Relaxed structures: Ag3Au5

Biaxial strain was applied to Ag3Au5 in the (110) plane. Positive strain is tensile. Indices refer to the conventional cell of the ordered crystal (I4/mmm). On the cubic axes of the simpler crystal in which Ag and Au aren't told apart, (110) is of the type {100}. The atoms and the rest of the lattice relaxed, so that the only stress is the imposed one.

Ag3Au5 (I4/mmm), -1% biaxial strain in the (110) plane, relaxed in PBEsol (VASP):
{"group": "Fmmm", "cell": {"a": 8.021, "b": 8.116, "c": 8.23}, "sites": [["Ag", "4a", 0, 0, 0], ["Ag", "8d", 0.25, 0, 0.25], ["Au", "4b", 0, 0, 0.5], ["Au", "8c", 0, 0.25, 0.25], ["Au", "8e", 0.25, 0.25, 0]]}

Ag3Au5 (I4/mmm), +1% biaxial strain in the (110) plane, relaxed in PBEsol (VASP):
{"group": "Fmmm", "cell": {"a": 7.973, "b": 8.183, "c": 8.28}, "sites": [["Ag", "4a", 0, 0, 0], ["Ag", "8e", 0.25, 0.25, 0], ["Au", "4b", 0, 0, 0.5], ["Au", "8c", 0, 0.25, 0.25], ["Au", "8d", 0.25, 0, 0.25]]}

Ag3Au5 (I4/mmm), +2% biaxial strain in the (110) plane, relaxed in PBEsol (VASP):
{"group": "Fmmm", "cell": {"a": 7.847, "b": 8.264, "c": 8.362}, "sites": [["Ag", "4a", 0, 0, 0], ["Ag", "8e", 0.25, 0.25, 0], ["Au", "4b", 0, 0, 0.5], ["Au", "8c", 0, 0.25, 0.25], ["Au", "8d", 0.25, 0, 0.25]]}

Ag3Au5 (I4/mmm), +2% biaxial strain in the (110) plane, other dimensions held, relaxed in PBEsol (VASP):
{"group": "Fmmm", "cell": {"a": 8.102, "b": 8.264, "c": 8.362}, "sites": [["Ag", "4a", 0, 0, 0], ["Ag", "8e", 0.25, 0.25, 0], ["Au", "4b", 0, 0, 0.5], ["Au", "8c", 0, 0.25, 0.25], ["Au", "8d", 0.25, 0, 0.25]]}
